Cubic Ca6Ge2N from first principles

This crystal was built from Ca6Sn2N (Fm-3m) by replacing Sn by Ge.

How was it computed?
r2SCAN: meta-GGA DFT (VASP), gave the structure
PBEsol: plane-wave DFT (VASP), relaxed for itself
MACE-MPA-0: machine-learned potential, relaxed for itself
MS-B86bl: meta-GGA DFT (VASP), relaxed for itself

Computing times, on virtual CPUs of a shared Intel Xeon server
Method | k-points | One run
r2SCAN (VASP) | 6×6×6 | 3.2 min on 2 CPUs
PBEsol (VASP) | 6×6×6 | 2.2 min on 1 CPU
MS-B86bl (VASP) | 6×6×6 | 3.5 min on 2 CPUs
MACE-MPA-0 | n/a | under 1 s on 1 CPU
One run is the wall time to compute the 9-atom cell from scratch, at fixed geometry with those k-points, plus any analysis of its bands, orbitals and charges, which differs between methods.

A machine-learned potential finds that this structure, once disturbed, distorts and gains at least 23 meV per atom. MS-B86bl is a meta-GGA “made simple”, meant for molecules on metals. The density of states is a broadened average over interpolated bands, and can be 20% or more from the value at the Fermi level itself.

Where are the atoms?
The crystal is cubic, Fm-3m (No. 225), with a = 9.666 Å. Its sites are N 4a (0, 0, 0); Ca 24e (0, 0, 0.242); Ge 8c (1/4, 1/4, 1/4).

What does the calculation predict?
Property | r2SCAN | PBEsol | MACE-MPA-0 | MS-B86bl
Formation energy (eV/atom) | −0.726 | −0.680 | −0.649 | −0.539
Volume per atom (Å³) | 25.09 | 24.37 | 25.83 | 26.37
Bulk modulus (GPa) | 41 | 41 | 46 | n/a
Density of states within 0.4 eV of E_F (states/eV per atom) | 0.51 | 0.51 | n/a | 0.59
Shear modulus (GPa) | 33 | 32 | 28 | n/a
Debye temperature from elasticity (K) | 374 | 371 | 351 | n/a

It has no band gap in r2SCAN, and the states at the Fermi level are mainly Ca d and Ge p. The hybrid HSE06 in the program VASP has no result, as it failed a test of convergence. The hybrid HSEsol in the program VASP has no result, as it failed a test of convergence.

What is known of its stability?
At 0 K, PBEsol finds it unstable, with imaginary vibration at the zone centre (down to 61i cm⁻¹).